Relaxed structures: NbPt7

One point defect at a time was put into NbPt7: Pt vacancy (next to 1 Nb and 11 Pt); Nb-on-Pt antisite (next to 2 Nb and 10 Pt); H interstitial. The perfect cell has 32 atoms. Its lattice was held, and the atoms relaxed.

NbPt7 (C2/m), relaxed in r2SCAN:
{"group": "C2/m", "cell": {"a": 8.901, "b": 3.916, "c": 7.958, "beta": 116.85}, "sites": [["Nb", "2a", 0, 0, 0], ["Pt", "2c", 0, 0, 0.5], ["Pt", "4i", 0.0027, 0.5, 0.242], ["Pt", "4i", 0.2467, 0.5, 0.626], ["Pt", "4i", 0.2498, 0.5, 0.124]]}

NbPt7 (C2/m), relaxed in PBEsol:
{"group": "C2/m", "cell": {"a": 8.833, "b": 3.902, "c": 7.902, "beta": 116.75}, "sites": [["Nb", "2a", 0, 0, 0], ["Pt", "2c", 0, 0, 0.5], ["Pt", "4i", 0.002, 0.5, 0.2429], ["Pt", "4i", 0.2475, 0.5, 0.6261], ["Pt", "4i", 0.2495, 0.5, 0.1241]]}

A neutral Pt vacancy (next to 1 Nb and 11 Pt) in NbPt7 (C2/m), 32-atom cell, relaxed in r2SCAN:
31
Lattice="0 7.8314 0 3.5818 -3.9157 -7.1068 -8.9012 0 0.0151" pbc="T T T"
Nb -0.87 -1.95 -7.097
Nb 3.581 0 -7.105
Nb -0.87 1.95 -7.097
Nb -5.305 3.916 -7.037
Pt -3.555 -1.984 -6.173
Pt 0.894 0 -6.224
Pt -3.555 1.984 -6.173
Pt 0.932 3.916 -6.225
Pt -6.149 -1.995 -5.352
Pt -1.732 0 -5.373
Pt -6.149 1.995 -5.352
Pt -1.719 3.916 -5.375
Pt -4.425 0 -4.455
Pt 0.036 -1.963 -4.436
Pt 0.036 1.963 -4.436
Pt -2.7 1.977 -3.571
Pt -7.065 3.916 -3.559
Pt -2.7 5.855 -3.571
Pt -7.11 0 -3.531
Pt -5.348 1.963 -2.68
Pt -0.941 3.916 -2.668
Pt -5.348 5.869 -2.68
Pt -0.873 0 -2.611
Pt -3.608 3.916 -1.774
Pt -3.601 0 -1.726
Pt 0.857 1.981 -1.703
Pt 0.857 5.851 -1.703
Pt -1.785 1.969 -0.886
Pt -6.202 3.916 -0.925
Pt -1.785 5.862 -0.886
Pt -6.237 0 -0.841

A neutral Pt vacancy (next to 1 Nb and 11 Pt) in NbPt7 (C2/m), 32-atom cell, relaxed in PBEsol:
31
Lattice="0 7.8045 0 3.5498 -3.9022 -7.0594 -8.8333 0 0.0092" pbc="T T T"
Nb -0.868 -1.943 -7.053
Nb -0.868 1.943 -7.053
Nb -5.283 0 -7.048
Nb -5.27 3.902 -6.996
Pt 0.882 0 -6.184
Pt 0.914 3.902 -6.185
Pt -3.533 -1.974 -6.141
Pt -3.533 1.974 -6.141
Pt -6.114 -1.986 -5.316
Pt -1.728 0 -5.332
Pt -6.114 1.986 -5.316
Pt -1.721 3.902 -5.334
Pt 0.028 -1.957 -4.41
Pt -4.396 0 -4.428
Pt 0.028 1.957 -4.41
Pt -7.058 0 -3.516
Pt -2.679 1.971 -3.549
Pt -7.016 3.902 -3.54
Pt -2.679 5.834 -3.549
Pt -5.307 1.956 -2.664
Pt -5.307 5.849 -2.664
Pt -0.871 0 -2.599
Pt -0.925 3.902 -2.648
Pt -3.572 3.902 -1.769
Pt -3.567 0 -1.724
Pt 0.856 1.97 -1.702
Pt 0.856 5.835 -1.702
Pt -1.767 1.961 -0.88
Pt -6.155 3.902 -0.918
Pt -1.767 5.843 -0.88
Pt -6.187 0 -0.842

A neutral Nb-on-Pt antisite (next to 2 Nb and 10 Pt) in NbPt7 (C2/m), 32-atom cell, relaxed in r2SCAN:
32
Lattice="0 7.8314 0 3.5818 -3.9157 -7.1068 -8.9012 0 0.0151" pbc="T T T"
Nb 3.548 0 -7.088
Nb -0.912 -2.046 -7.009
Nb -0.912 2.046 -7.009
Pt 0.822 0 -6.326
Pt -3.561 -1.942 -6.213
Pt -3.561 1.942 -6.213
Pt 0.939 3.916 -6.206
Pt 2.713 -1.942 -5.396
Pt -1.724 0 -5.351
Pt 2.713 1.942 -5.396
Pt -1.728 3.916 -5.366
Pt -4.447 3.916 -4.455
Pt 0.053 -1.952 -4.445
Pt -4.454 0 -4.424
Pt 0.053 1.952 -4.445
Pt 1.778 0 -3.554
Pt -2.674 1.963 -3.53
Pt -7.084 3.916 -3.533
Pt -2.674 5.868 -3.53
Pt -0.884 0 -2.631
Pt -5.3 1.992 -2.602
Pt -0.893 3.916 -2.639
Pt -5.3 5.84 -2.602
Nb -3.472 3.916 -1.96
Pt -3.608 0 -1.68
Pt 0.86 1.992 -1.711
Pt 0.86 5.84 -1.711
Pt -6.247 0 -0.893
Pt -1.824 1.983 -0.903
Pt -6.116 3.916 -0.86
Pt -1.824 5.849 -0.903
Nb -8.871 0 -0.017

A neutral Nb-on-Pt antisite (next to 2 Nb and 10 Pt) in NbPt7 (C2/m), 32-atom cell, relaxed in PBEsol:
32
Lattice="0 7.8045 0 3.5498 -3.9022 -7.0594 -8.8333 0 0.0092" pbc="T T T"
Nb -0.906 -2.033 -6.973
Nb 3.522 0 -7.043
Nb -0.906 2.033 -6.973
Pt 0.823 0 -6.274
Pt -3.539 -1.938 -6.177
Pt -3.539 1.938 -6.177
Pt 0.922 3.902 -6.168
Pt 2.686 -1.938 -5.35
Pt 2.686 1.938 -5.35
Pt -1.719 0 -5.319
Pt -1.724 3.902 -5.331
Pt 0.044 -1.947 -4.417
Pt -4.419 0 -4.4
Pt 0.044 1.947 -4.417
Pt -4.414 3.902 -4.427
Pt 1.76 0 -3.532
Pt -2.653 1.959 -3.51
Pt -7.035 3.902 -3.518
Pt -2.653 5.846 -3.51
Pt -0.881 0 -2.618
Pt -5.266 1.981 -2.594
Pt -0.886 3.902 -2.622
Pt -5.266 5.823 -2.594
Nb -3.456 3.902 -1.928
Pt -3.571 0 -1.683
Pt 0.858 1.979 -1.708
Pt 0.858 5.826 -1.708
Pt -6.194 0 -0.892
Pt -1.802 1.976 -0.894
Pt -6.082 3.902 -0.862
Pt -1.802 5.828 -0.894
Nb -8.808 0 -0.017

A neutral H interstitial in NbPt7 (C2/m), 32-atom cell, relaxed in r2SCAN:
33
Lattice="0 7.8314 0 3.5818 -3.9157 -7.1068 -8.9012 0 0.0151" pbc="T T T"
Pt -3.56 -1.958 -6.242
Pt 0.909 0.001 -6.242
Pt -3.559 1.958 -6.237
Pt 0.909 3.915 -6.242
Pt -6.154 -1.958 -5.387
Pt -1.722 0.044 -5.399
Pt -6.172 1.958 -5.39
Pt -1.722 3.872 -5.399
H -1.6 -1.958 -4.847
Pt 0.119 -1.958 -4.452
Pt -4.423 0.008 -4.453
Pt 0.055 1.958 -4.457
Pt -4.423 3.907 -4.453
Pt 1.797 0.011 -3.566
Pt -2.664 1.958 -3.559
Pt 1.797 3.904 -3.566
Pt -2.718 5.874 -3.517
Pt -0.915 0.004 -2.657
Pt -5.367 1.958 -2.659
Pt -0.915 3.912 -2.657
Pt -5.385 5.874 -2.653
Pt -3.615 0.011 -1.726
Pt 0.837 1.958 -1.739
Pt -3.615 3.905 -1.726
Pt 0.834 5.874 -1.735
Pt -6.235 0.001 -0.887
Pt -1.786 1.958 -0.891
Pt -6.235 3.915 -0.887
Pt -1.788 5.874 -0.891
Nb -0.003 0 -0.017
Nb -4.453 1.958 -0.037
Nb -0.003 3.916 -0.017
Nb -4.45 5.874 -0.017

A neutral H interstitial in NbPt7 (C2/m), 32-atom cell, relaxed in PBEsol:
33
Lattice="0 7.8045 0 3.5498 -3.9022 -7.0594 -8.8333 0 0.0092" pbc="T T T"
Pt -3.54 -1.951 -6.2
Pt 0.896 0 -6.197
Pt -3.535 1.951 -6.195
Pt 0.896 3.902 -6.197
Pt -1.719 0.04 -5.352
Pt -6.135 1.951 -5.351
Pt -1.719 3.862 -5.352
Pt -6.12 -1.951 -5.347
H -1.646 -1.951 -4.942
Pt 0.094 -1.951 -4.417
Pt -4.396 0.008 -4.424
Pt 0.045 1.951 -4.427
Pt -4.396 3.894 -4.424
Pt 1.779 0.009 -3.539
Pt -2.645 1.951 -3.534
Pt 1.779 3.894 -3.539
Pt -2.688 5.853 -3.492
Pt -0.902 0.004 -2.637
Pt -5.323 1.951 -2.643
Pt -0.902 3.898 -2.637
Pt -5.336 5.853 -2.638
Pt -3.577 0.009 -1.72
Pt 0.84 1.951 -1.73
Pt -3.577 3.893 -1.72
Pt 0.838 5.853 -1.726
Pt -6.183 0.001 -0.883
Pt -1.766 1.951 -0.883
Pt -6.183 3.902 -0.883
Pt -1.768 5.853 -0.883
Nb -0.002 -0.001 -0.012
Nb -4.411 1.951 -0.041
Nb -0.002 3.903 -0.012
Nb -4.415 5.853 -0.016
